Relaxed structures: Ta4CoSi

In Ta4CoSi, a fraction x of the Si atoms was replaced by Ge. Every composition used one cell of 12 atoms with 2 of these sites, and the atoms and the lattice relaxed.

Ta4CoSi (I422), relaxed in vdW-DF3-opt2 (Quantum ESPRESSO):
{"group": "I422", "cell": {"a": 6.146, "c": 4.963}, "sites": [["Co", "2a", 0, 0, 0], ["Si", "2b", 0, 0, 0.5], ["Ta", "8j", 0.1598, 0.3402, 0.75]]}

Ta8Co2SiGe (P422), relaxed in PBEsol (our DFT code):
{"group": "P422", "cell": {"a": 6.144, "c": 4.968}, "sites": [["Co", "1a", 0, 0, 0], ["Co", "1d", 0.5, 0.5, 0.5], ["Ge", "1b", 0, 0, 0.5], ["Si", "1c", 0.5, 0.5, 0], ["Ta", "8p", 0.162, 0.3432, 0.7529]]}

Ta8Co2SiGe (P422), relaxed in LDA (VASP):
{"group": "P422", "cell": {"a": 6.111, "c": 4.939}, "sites": [["Co", "1a", 0, 0, 0], ["Co", "1d", 0.5, 0.5, 0.5], ["Ge", "1b", 0, 0, 0.5], ["Si", "1c", 0.5, 0.5, 0], ["Ta", "8p", 0.1618, 0.3437, 0.753]]}

Ta8Co2SiGe (P422), relaxed in vdW-DF3-opt2 (Quantum ESPRESSO):
{"group": "P422", "cell": {"a": 6.162, "c": 4.985}, "sites": [["Co", "1a", 0, 0, 0], ["Co", "1d", 0.5, 0.5, 0.5], ["Ge", "1b", 0, 0, 0.5], ["Si", "1c", 0.5, 0.5, 0], ["Ta", "8p", 0.1617, 0.3433, 0.7529]]}

Ta8Co2SiGe (P422), relaxed in HSE06 (our DFT code):
{"group": "P422", "cell": {"a": 6.171, "c": 4.984}, "sites": [["Co", "1a", 0, 0, 0], ["Co", "1d", 0.5, 0.5, 0.5], ["Ge", "1b", 0, 0, 0.5], ["Si", "1c", 0.5, 0.5, 0], ["Ta", "8p", 0.1625, 0.3429, 0.7534]]}

Ta4CoGe (I422), relaxed in r2SCAN (our DFT code):
{"group": "I422", "cell": {"a": 6.192, "c": 5.018}, "sites": [["Co", "2a", 0, 0, 0], ["Ge", "2b", 0, 0, 0.5], ["Ta", "8j", 0.1592, 0.3408, 0.75]]}

Ta4CoGe (I422), relaxed in PBEsol (our DFT code):
{"group": "I422", "cell": {"a": 6.16, "c": 4.992}, "sites": [["Co", "2a", 0, 0, 0], ["Ge", "2b", 0, 0, 0.5], ["Ta", "8j", 0.1588, 0.3412, 0.75]]}

Ta4CoGe (I422), relaxed in LDA (VASP):
{"group": "I422", "cell": {"a": 6.129, "c": 4.964}, "sites": [["Co", "2a", 0, 0, 0], ["Ge", "2b", 0, 0, 0.5], ["Ta", "8j", 0.1583, 0.3417, 0.75]]}

Ta4CoGe (I422), relaxed in vdW-DF3-opt2 (Quantum ESPRESSO):
{"group": "I422", "cell": {"a": 6.176, "c": 5.009}, "sites": [["Co", "2a", 0, 0, 0], ["Ge", "2b", 0, 0, 0.5], ["Ta", "8j", 0.1586, 0.3414, 0.75]]}
